Relaxed structures: ZnIn2Te4

In ZnIn2Te4, every Te atom was replaced by S or Se. Each began in the structure of ZnIn2Te4, and the atoms and the lattice relaxed within its symmetry.

ZnIn2Te4 (I-4), relaxed in PBEsol (Quantum ESPRESSO):
{"group": "I-4", "cell": {"a": 6.093, "c": 12.279}, "sites": [["In", "2b", 0, 0, 0.5], ["In", "2d", 0, 0.5, 0.75], ["Te", "8g", 0.2071, 0.7298, 0.1344], ["Zn", "2a", 0, 0, 0]]}

ZnIn2S4 (I-4), relaxed in PBEsol (Quantum ESPRESSO):
{"group": "I-4", "cell": {"a": 5.434, "c": 11.069}, "sites": [["In", "2b", 0, 0, 0.5], ["In", "2d", 0, 0.5, 0.75], ["S", "8g", 0.2183, 0.7405, 0.1295], ["Zn", "2a", 0, 0, 0]]}
